Relaxed structures: Li2TaNbO6

In Li2TaNbO6, one Li atom in 8 (site 1 of 2) was replaced by Ni, Zn or Pd. All runs used one cell of 40 atoms, in which the atoms and the lattice relaxed.

Ni substituting for Li (site 1 of 2) in Li2TaNbO6 (R3), 1 in 8, spin-polarized, relaxed in PBE (VASP):
{"group": "R3", "cell": {"a": 10.379, "c": 14.0}, "sites": [["Li", "3a", 0, 0, 0.7865], ["Li", "9b", 0.0026, 0.5016, 0.7848], ["Li", "9b", 0.1671, 0.8318, 0.6137], ["Nb", "3a", 0, 0, 0.0009], ["Nb", "9b", 0.1668, 0.8323, 0.3339], ["Ni", "3a", 0, 0, 0.2971], ["O", "9b", 0.0027, 0.3134, 0.7347], ["O", "9b", 0.004, 0.1882, 0.2333], ["O", "9b", 0.0044, 0.813, 0.7344], ["O", "9b", 0.0054, 0.6918, 0.2338], ["O", "9b", 0.017, 0.8544, 0.4029], ["O", "9b", 0.0194, 0.1618, 0.9003], ["O", "9b", 0.1712, 0.0234, 0.5692], ["O", "9b", 0.1718, 0.1464, 0.0662], ["Ta", "3a", 0, 0, 0.5019], ["Ta", "9b", 0.0007, 0.5003, 0.4993]]}

Zn substituting for Li (site 1 of 2) in Li2TaNbO6 (R3), 1 in 8, relaxed in PBE (VASP):
{"group": "R3", "cell": {"a": 10.415, "c": 13.972}, "sites": [["Li", "3a", 0, 0, 0.7879], ["Li", "9b", 0.1664, 0.8327, 0.1128], ["Li", "9b", 0.1677, 0.8318, 0.6117], ["Nb", "3a", 0, 0, 0.0008], ["Nb", "9b", 0.1689, 0.3402, 0.3308], ["O", "9b", 0.0029, 0.1869, 0.2366], ["O", "9b", 0.0032, 0.8126, 0.7382], ["O", "9b", 0.004, 0.6919, 0.237], ["O", "9b", 0.0045, 0.3122, 0.737], ["O", "9b", 0.0204, 0.1626, 0.9031], ["O", "9b", 0.0229, 0.8595, 0.4032], ["O", "9b", 0.1705, 0.1458, 0.0702], ["O", "9b", 0.1707, 0.0244, 0.5702], ["Ta", "3a", 0, 0, 0.4951], ["Ta", "9b", 0.0033, 0.503, 0.4976], ["Zn", "3a", 0, 0, 0.2767]]}

Pd substituting for Li (site 1 of 2) in Li2TaNbO6 (R3), 1 in 8, spin-polarized, relaxed in PBE (VASP):
{"group": "R3", "cell": {"a": 10.458, "c": 14.037}, "sites": [["Li", "3a", 0, 0, 0.7841], ["Li", "9b", 0.0005, 0.498, 0.2798], ["Li", "9b", 0.0033, 0.4998, 0.7867], ["Nb", "3a", 0, 0, 0.002], ["Nb", "9b", 0.0008, 0.5021, 0.0014], ["O", "9b", 0.0008, 0.3094, 0.7331], ["O", "9b", 0.0013, 0.6913, 0.235], ["O", "9b", 0.006, 0.8146, 0.7331], ["O", "9b", 0.0094, 0.2083, 0.2288], ["O", "9b", 0.0193, 0.1597, 0.8999], ["O", "9b", 0.0195, 0.8496, 0.4089], ["O", "9b", 0.1688, 0.0252, 0.5711], ["O", "9b", 0.1716, 0.1434, 0.0674], ["Pd", "3a", 0, 0, 0.2848], ["Ta", "3a", 0, 0, 0.5037], ["Ta", "9b", 0.0052, 0.5032, 0.4984]]}
